Computed properties of In7N3P3As (Cm)

The starting structure is that of InP (F-43m), with 1/7 of the P replaced by As and 3/7 of the P replaced by N in one ordered arrangement.

r2SCAN: meta-GGA DFT (our DFT code), gave the structure
PBEsol: plane-wave DFT (our DFT code), relaxed for itself
PET-MAD-S 1.6: machine-learned potential, relaxed for itself

Computing times, on virtual CPUs of a shared AMD EPYC server
Method | k-points | One run
r2SCAN (our DFT code) | 8×8×3 | 2.4 min on 2 CPUs
r2SCAN (VASP) | 8×8×3 | not given
PBEsol (our DFT code) | 8×8×3 | 2.4 min on 1 CPU
OFR2 (VASP) | 8×8×3 | not given
r2SCAN+SOC (our DFT code) | 8×8×3 | 2.2 min on 6 CPUs
HSE06 (our DFT code) | 8×8×3 | 2 min on 12 CPUs
PET-MAD-S 1.6 | n/a | under 1 s on 1 CPU
One run is the wall time to compute the 14-atom cell from scratch, at fixed geometry with those k-points, plus any analysis of its bands, orbitals and charges, which differs between methods.

The formation energy's elemental references include orthorhombic P. The hardness isn't simulated, but is estimated as 0.151 times the shear modulus, by Teter's empirical rule. In tests on known covalent crystals, that was typically within 20% of the measured hardness, and at times 50% off. It leaves out the hardening of real samples by alloying, dopants and other defects. The density of states is a broadened average over interpolated bands, and can be 20% or more from the value at the Fermi level itself.

Formation energy (eV/atom): r2SCAN gives −0.138, PBEsol gives −0.009, PET-MAD-S 1.6 gives −0.155
Bulk modulus (GPa): PBEsol gives 85, PET-MAD-S 1.6 gives 86
Vickers hardness estimate (GPa): PBEsol gives 5.3, PET-MAD-S 1.6 gives 5.7
Density of states within 0.4 eV of E_F (states/eV per atom): r2SCAN gives 0.04, PBEsol gives 0.05

At 0 K, PBEsol finds no imaginary vibration at the zone centre.

The crystal is monoclinic (Cm). Its primitive cell in fractional coordinates:
a, b, c = 6.782, 6.782, 11.697 Å; α, β, γ = 94.71°, 94.71°, 33.54°
N 0.3278 0.3278 0.5215
N 0.0354 0.0354 0.4093
N 0.179 0.179 0.9616
P 0.6131 0.6131 0.6719
P 0.7424 0.7424 0.2623
P 0.8908 0.8908 0.8145
As 0.4627 0.4627 0.1154
In 0.0171 0.0171 0.9911
In 0.7083 0.7083 0.8734
In 0.4184 0.4184 0.6862
In 0.161 0.161 0.5509
In 0.8713 0.8713 0.4415
In 0.5587 0.5587 0.3207
In 0.264 0.264 0.13